Relaxed structures: CrSi2

Biaxial strain was applied to CrSi2 in the (001) plane. Positive strain is tensile. The atoms and the rest of the lattice relaxed, so that the only stress is the imposed one.

CrSi2 (Fddd), relaxed in rev-vdW-DF2 (VASP):
{"group": "Fddd", "origin": 2, "cell": {"a": 4.387, "b": 7.678, "c": 8.435}, "sites": [["Cr", "8b", 0.125, 0.125, 0.625], ["Si", "16f", 0.125, 0.2924, 0.125]]}

CrSi2 (Fddd), relaxed in GAM (VASP):
{"group": "Fddd", "origin": 2, "cell": {"a": 4.305, "b": 7.38, "c": 8.296}, "sites": [["Cr", "8b", 0.125, 0.125, 0.625], ["Si", "16f", 0.125, 0.2923, 0.125]]}

CrSi2 (Fddd), relaxed in r2SCAN+rVV10 (our DFT code):
{"group": "Fddd", "origin": 2, "cell": {"a": 4.343, "b": 7.571, "c": 8.402}, "sites": [["Cr", "8b", 0.125, 0.125, 0.625], ["Si", "16f", 0.125, 0.2925, 0.125]]}

CrSi2 (Fddd), relaxed in revM06 (VASP):
{"group": "Fddd", "origin": 2, "cell": {"a": 4.316, "b": 7.528, "c": 8.435}, "sites": [["Cr", "8b", 0.125, 0.125, 0.625], ["Si", "16f", 0.125, 0.2923, 0.125]]}

CrSi2 (Fddd), relaxed in AM05 (SIESTA):
{"group": "Fddd", "origin": 2, "cell": {"a": 4.355, "b": 7.577, "c": 8.393}, "sites": [["Cr", "8b", 0.125, 0.125, 0.625], ["Si", "16f", 0.125, 0.2924, 0.125]]}

CrSi2 (Fddd), +1% biaxial strain in the (001) plane, relaxed in HSE06 (our DFT code):
{"group": "Fddd", "origin": 2, "cell": {"a": 4.367, "b": 7.612, "c": 8.327}, "sites": [["Cr", "8b", 0.125, 0.125, 0.625], ["Si", "16f", 0.125, 0.2929, 0.125]]}

CrSi2 (Fddd), +1% biaxial strain in the (001) plane, relaxed in PBEsol (our DFT code):
{"group": "Fddd", "origin": 2, "cell": {"a": 4.4, "b": 7.671, "c": 8.327}, "sites": [["Cr", "8b", 0.125, 0.125, 0.625], ["Si", "16f", 0.125, 0.293, 0.125]]}

CrSi2 (Fddd), +1% biaxial strain in the (001) plane, relaxed in r2SCAN (our DFT code):
{"group": "Fddd", "origin": 2, "cell": {"a": 4.392, "b": 7.661, "c": 8.342}, "sites": [["Cr", "8b", 0.125, 0.125, 0.625], ["Si", "16f", 0.125, 0.2927, 0.125]]}

CrSi2 (Fddd), +1% biaxial strain in the (001) plane, relaxed in rev-vdW-DF2 (VASP):
{"group": "Fddd", "origin": 2, "cell": {"a": 4.431, "b": 7.755, "c": 8.361}, "sites": [["Cr", "8b", 0.125, 0.125, 0.625], ["Si", "16f", 0.125, 0.2927, 0.125]]}

CrSi2 (Fddd), +1% biaxial strain in the (001) plane, relaxed in GAM (VASP):
{"group": "Fddd", "origin": 2, "cell": {"a": 4.347, "b": 7.455, "c": 8.251}, "sites": [["Cr", "8b", 0.125, 0.125, 0.625], ["Si", "16f", 0.125, 0.2924, 0.125]]}

CrSi2 (Fddd), +1% biaxial strain in the (001) plane, relaxed in r2SCAN+rVV10 (our DFT code):
{"group": "Fddd", "origin": 2, "cell": {"a": 4.387, "b": 7.646, "c": 8.334}, "sites": [["Cr", "8b", 0.125, 0.125, 0.625], ["Si", "16f", 0.125, 0.2927, 0.125]]}

CrSi2 (Fddd), +1% biaxial strain in the (001) plane, relaxed in revM06 (VASP):
{"group": "Fddd", "origin": 2, "cell": {"a": 4.357, "b": 7.612, "c": 8.35}, "sites": [["Cr", "8b", 0.125, 0.125, 0.625], ["Si", "16f", 0.125, 0.2923, 0.125]]}

CrSi2 (Fddd), +2% biaxial strain in the (001) plane, relaxed in HSE06 (our DFT code):
{"group": "Fddd", "origin": 2, "cell": {"a": 4.411, "b": 7.687, "c": 8.256}, "sites": [["Cr", "8b", 0.125, 0.125, 0.625], ["Si", "16f", 0.125, 0.2932, 0.125]]}

CrSi2 (Fddd), +2% biaxial strain in the (001) plane, relaxed in PBEsol (our DFT code):
{"group": "Fddd", "origin": 2, "cell": {"a": 4.443, "b": 7.747, "c": 8.261}, "sites": [["Cr", "8b", 0.125, 0.125, 0.625], ["Si", "16f", 0.125, 0.2934, 0.125]]}

CrSi2 (Fddd), +2% biaxial strain in the (001) plane, relaxed in r2SCAN (our DFT code):
{"group": "Fddd", "origin": 2, "cell": {"a": 4.436, "b": 7.737, "c": 8.277}, "sites": [["Cr", "8b", 0.125, 0.125, 0.625], ["Si", "16f", 0.125, 0.293, 0.125]]}

CrSi2 (Fddd), +2% biaxial strain in the (001) plane, relaxed in rev-vdW-DF2 (VASP):
{"group": "Fddd", "origin": 2, "cell": {"a": 4.475, "b": 7.832, "c": 8.294}, "sites": [["Cr", "8b", 0.125, 0.125, 0.625], ["Si", "16f", 0.125, 0.2931, 0.125]]}

CrSi2 (Fddd), +2% biaxial strain in the (001) plane, relaxed in GAM (VASP):
{"group": "Fddd", "origin": 2, "cell": {"a": 4.39, "b": 7.528, "c": 8.206}, "sites": [["Cr", "8b", 0.125, 0.125, 0.625], ["Si", "16f", 0.125, 0.2925, 0.125]]}

CrSi2 (Fddd), +2% biaxial strain in the (001) plane, relaxed in r2SCAN+rVV10 (our DFT code):
{"group": "Fddd", "origin": 2, "cell": {"a": 4.43, "b": 7.722, "c": 8.269}, "sites": [["Cr", "8b", 0.125, 0.125, 0.625], ["Si", "16f", 0.125, 0.2931, 0.125]]}

CrSi2 (Fddd), +2% biaxial strain in the (001) plane, relaxed in revM06 (VASP):
{"group": "Fddd", "origin": 2, "cell": {"a": 4.4, "b": 7.687, "c": 8.27}, "sites": [["Cr", "8b", 0.125, 0.125, 0.625], ["Si", "16f", 0.125, 0.2925, 0.125]]}

CrSi2 (Fddd), +3% biaxial strain in the (001) plane, relaxed in HSE06 (our DFT code):
{"group": "Fddd", "origin": 2, "cell": {"a": 4.454, "b": 7.763, "c": 8.189}, "sites": [["Cr", "8b", 0.125, 0.125, 0.625], ["Si", "16f", 0.125, 0.2936, 0.125]]}

CrSi2 (Fddd), +3% biaxial strain in the (001) plane, relaxed in PBEsol (our DFT code):
{"group": "Fddd", "origin": 2, "cell": {"a": 4.487, "b": 7.823, "c": 8.201}, "sites": [["Cr", "8b", 0.125, 0.125, 0.625], ["Si", "16f", 0.125, 0.2938, 0.125]]}

CrSi2 (Fddd), +3% biaxial strain in the (001) plane, relaxed in r2SCAN (our DFT code):
{"group": "Fddd", "origin": 2, "cell": {"a": 4.479, "b": 7.813, "c": 8.216}, "sites": [["Cr", "8b", 0.125, 0.125, 0.625], ["Si", "16f", 0.125, 0.2934, 0.125]]}

CrSi2 (Fddd), +3% biaxial strain in the (001) plane, relaxed in rev-vdW-DF2 (VASP):
{"group": "Fddd", "origin": 2, "cell": {"a": 4.519, "b": 7.909, "c": 8.233}, "sites": [["Cr", "8b", 0.125, 0.125, 0.625], ["Si", "16f", 0.125, 0.2935, 0.125]]}

CrSi2 (Fddd), +3% biaxial strain in the (001) plane, relaxed in GAM (VASP):
{"group": "Fddd", "origin": 2, "cell": {"a": 4.433, "b": 7.602, "c": 8.163}, "sites": [["Cr", "8b", 0.125, 0.125, 0.625], ["Si", "16f", 0.125, 0.2927, 0.125]]}

CrSi2 (Fddd), +3% biaxial strain in the (001) plane, relaxed in r2SCAN+rVV10 (our DFT code):
{"group": "Fddd", "origin": 2, "cell": {"a": 4.474, "b": 7.797, "c": 8.209}, "sites": [["Cr", "8b", 0.125, 0.125, 0.625], ["Si", "16f", 0.125, 0.2934, 0.125]]}

CrSi2 (Fddd), +3% biaxial strain in the (001) plane, relaxed in revM06 (VASP):
{"group": "Fddd", "origin": 2, "cell": {"a": 4.443, "b": 7.762, "c": 8.195}, "sites": [["Cr", "8b", 0.125, 0.125, 0.625], ["Si", "16f", 0.125, 0.2928, 0.125]]}

CrSi2 (Fddd), +3% biaxial strain in the (001) plane, relaxed in AM05 (SIESTA):
{"group": "Fddd", "origin": 2, "cell": {"a": 4.486, "b": 7.804, "c": 8.212}, "sites": [["Cr", "8b", 0.125, 0.125, 0.625], ["Si", "16f", 0.125, 0.2935, 0.125]]}

CrSi2 (Fddd), +3% biaxial strain in the (001) plane, other dimensions held, relaxed in HSE06 (our DFT code):
{"group": "Fddd", "origin": 2, "cell": {"a": 4.454, "b": 7.763, "c": 8.401}, "sites": [["Cr", "8b", 0.125, 0.125, 0.625], ["Si", "16f", 0.125, 0.2928, 0.125]]}

CrSi2 (Fddd), +3% biaxial strain in the (001) plane, other dimensions held, relaxed in PBEsol (our DFT code):
{"group": "Fddd", "origin": 2, "cell": {"a": 4.487, "b": 7.823, "c": 8.396}, "sites": [["Cr", "8b", 0.125, 0.125, 0.625], ["Si", "16f", 0.125, 0.2931, 0.125]]}

CrSi2 (Fddd), +3% biaxial strain in the (001) plane, other dimensions held, relaxed in r2SCAN (our DFT code):
{"group": "Fddd", "origin": 2, "cell": {"a": 4.479, "b": 7.813, "c": 8.411}, "sites": [["Cr", "8b", 0.125, 0.125, 0.625], ["Si", "16f", 0.125, 0.2928, 0.125]]}

CrSi2 (Fddd), +3% biaxial strain in the (001) plane, other dimensions held, relaxed in rev-vdW-DF2 (VASP):
{"group": "Fddd", "origin": 2, "cell": {"a": 4.519, "b": 7.909, "c": 8.435}, "sites": [["Cr", "8b", 0.125, 0.125, 0.625], ["Si", "16f", 0.125, 0.2928, 0.125]]}

CrSi2 (Fddd), +3% biaxial strain in the (001) plane, other dimensions held, relaxed in GAM (VASP):
{"group": "Fddd", "origin": 2, "cell": {"a": 4.433, "b": 7.602, "c": 8.295}, "sites": [["Cr", "8b", 0.125, 0.125, 0.625], ["Si", "16f", 0.125, 0.2924, 0.125]]}

CrSi2 (Fddd), +3% biaxial strain in the (001) plane, other dimensions held, relaxed in r2SCAN+rVV10 (our DFT code):
{"group": "Fddd", "origin": 2, "cell": {"a": 4.474, "b": 7.797, "c": 8.404}, "sites": [["Cr", "8b", 0.125, 0.125, 0.625], ["Si", "16f", 0.125, 0.2928, 0.125]]}

CrSi2 (Fddd), +3% biaxial strain in the (001) plane, other dimensions held, relaxed in revM06 (VASP):
{"group": "Fddd", "origin": 2, "cell": {"a": 4.443, "b": 7.762, "c": 8.432}, "sites": [["Cr", "8b", 0.125, 0.125, 0.625], ["Si", "16f", 0.125, 0.2921, 0.125]]}
